Relaxed structures: LaNi2P2

Films of LaNi2P2 with (100) faces were cut to different thicknesses. Each has the bulk's composition, and bare surfaces. The in-plane lattice was held at the bulk's, and all atoms relaxed.

LaNi2P2 (I4/mmm), relaxed in LDA (CP2K):
{"group": "I4/mmm", "cell": {"a": 3.928, "c": 9.503}, "sites": [["La", "2a", 0, 0, 0], ["Ni", "4d", 0, 0.5, 0.25], ["P", "4e", 0, 0, 0.3675]]}

The (100) surface of LaNi2P2 (I4/mmm), 4.0 Å film, relaxed in PBE (Quantum ESPRESSO):
10
Lattice="9.6816 0 0 0 4.0109 0 0 0 15.0052" pbc="T T F"
P 1.26 2.005 6.478
La 4.841 2.005 6.529
P 8.421 2.005 6.478
Ni 2.209 0 6.752
Ni 7.473 0 6.752
Ni 2.632 2.005 8.254
Ni 7.05 2.005 8.254
La 0 0 8.476
P 3.58 0 8.527
P 6.101 0 8.527

The (100) surface of LaNi2P2 (I4/mmm), 4.0 Å film, relaxed in LDA (CP2K):
10
Lattice="9.5068 0 0 0 3.9276 0 0 0 15.0052" pbc="T T F"
P 1.212 1.964 6.497
La 4.753 1.964 6.458
P 8.295 1.964 6.497
Ni 2.142 0 6.8
Ni 7.364 0 6.8
Ni 2.611 1.964 8.205
Ni 6.896 1.964 8.205
La 0 0 8.547
P 3.542 0 8.508
P 5.965 0 8.508

The (100) surface of LaNi2P2 (I4/mmm), 6.0 Å film, relaxed in PBE (Quantum ESPRESSO):
15
Lattice="9.6816 0 0 0 4.0109 0 0 0 17.0103" pbc="T T F"
P 1.576 2.005 6.377
La 4.841 2.005 6.445
P 8.106 2.005 6.377
Ni 2.385 0 6.777
Ni 7.297 0 6.777
La 0 0 8.505
P 3.712 0 8.505
P 5.97 0 8.505
Ni 2.535 2.005 8.505
Ni 7.146 2.005 8.505
Ni 2.385 0 10.234
Ni 7.297 0 10.234
P 1.576 2.005 10.634
La 4.841 2.005 10.566
P 8.106 2.005 10.634

The (100) surface of LaNi2P2 (I4/mmm), 6.0 Å film, relaxed in LDA (CP2K):
15
Lattice="9.5068 0 0 0 3.9276 0 0 0 17.0103" pbc="T T F"
P 1.514 1.964 6.424
P 7.993 1.964 6.424
La 4.753 1.964 6.466
Ni 2.312 0 6.832
Ni 7.195 0 6.832
La 0 0 8.505
P 3.639 0 8.505
P 5.868 0 8.505
Ni 2.491 1.964 8.505
Ni 7.016 1.964 8.505
Ni 2.312 0 10.179
Ni 7.195 0 10.179
La 4.753 1.964 10.545
P 1.514 1.964 10.586
P 7.993 1.964 10.586

The (100) surface of LaNi2P2 (I4/mmm), 8.0 Å film, relaxed in PBE (Quantum ESPRESSO):
20
Lattice="9.6816 0 0 0 4.0109 0 0 0 19.0155" pbc="T T F"
P 1.78 2.005 6.379
P 7.901 2.005 6.379
La 4.841 2.005 6.468
Ni 2.616 0 6.802
Ni 7.065 0 6.802
La 0 0 8.1
Ni 2.591 2.005 8.554
Ni 7.091 2.005 8.554
P 3.693 0 8.71
P 5.988 0 8.71
P 1.147 2.005 10.306
P 8.534 2.005 10.306
Ni 2.25 0 10.461
Ni 7.432 0 10.461
La 4.841 2.005 10.915
Ni 2.224 2.005 12.214
Ni 7.457 2.005 12.214
La 0 0 12.547
P 3.06 0 12.636
P 6.621 0 12.636

The (100) surface of LaNi2P2 (I4/mmm), 8.0 Å film, relaxed in LDA (CP2K):
20
Lattice="9.5068 0 0 0 3.9276 0 0 0 19.0155" pbc="T T F"
P 1.725 1.964 6.441
P 7.782 1.964 6.441
La 4.753 1.964 6.509
Ni 2.548 0 6.876
Ni 6.958 0 6.876
La 0 0 8.154
Ni 2.541 1.964 8.568
Ni 6.965 1.964 8.568
P 3.623 0 8.728
P 5.884 0 8.728
P 1.13 1.964 10.288
P 8.377 1.964 10.288
Ni 2.212 0 10.447
Ni 7.295 0 10.447
La 4.753 1.964 10.861
Ni 2.205 1.964 12.139
Ni 7.302 1.964 12.139
La 0 0 12.507
P 3.029 0 12.574
P 6.478 0 12.574
